Relaxed structures: CaTl

In CaTl, a fraction x of the Tl atoms was replaced by Cd. Every composition used one cell of 6 atoms with 3 of these sites, and the atoms and the lattice relaxed.

CaTl (R-3m), relaxed in PBEsol (Quantum ESPRESSO):
{"group": "R-3m", "cell": {"a": 5.396, "c": 6.606}, "sites": [["Ca", "3a", 0, 0, 0], ["Tl", "3b", 0, 0, 0.5]]}

CaTl (started in R-3m), relaxed in LDA (VASP):
{"group": "Pm-3m", "cell": {"a": 3.755}, "sites": [["Ca", "1a", 0, 0, 0], ["Tl", "1b", 0.5, 0.5, 0.5]]}

CaTl (R-3m), relaxed in optB88-vdW (CP2K):
{"group": "R-3m", "cell": {"a": 5.492, "c": 6.724}, "sites": [["Ca", "3a", 0, 0, 0], ["Tl", "3b", 0, 0, 0.5]]}

Ca3Tl2Cd (P-3m1), relaxed in LDA (VASP):
{"group": "P-3m1", "cell": {"a": 5.281, "c": 6.473}, "sites": [["Ca", "1a", 0, 0, 0], ["Ca", "2d", "1/3", "2/3", 0.6689], ["Cd", "1b", 0, 0, 0.5], ["Tl", "2d", "1/3", "2/3", 0.1742]]}

Ca3Tl2Cd (P-3m1), relaxed in optB88-vdW (CP2K):
{"group": "P-3m1", "cell": {"a": 5.467, "c": 6.701}, "sites": [["Ca", "1a", 0, 0, 0], ["Ca", "2d", "1/3", "2/3", 0.6697], ["Cd", "1b", 0, 0, 0.5], ["Tl", "2d", "1/3", "2/3", 0.1739]]}

CaCd (R-3m), relaxed in LDA (VASP):
{"group": "R-3m", "cell": {"a": 5.237, "c": 6.404}, "sites": [["Ca", "3a", 0, 0, 0], ["Cd", "3b", 0, 0, 0.5]]}

CaCd (R-3m), relaxed in optB88-vdW (CP2K):
{"group": "R-3m", "cell": {"a": 5.425, "c": 6.631}, "sites": [["Ca", "3a", 0, 0, 0], ["Cd", "3b", 0, 0, 0.5]]}
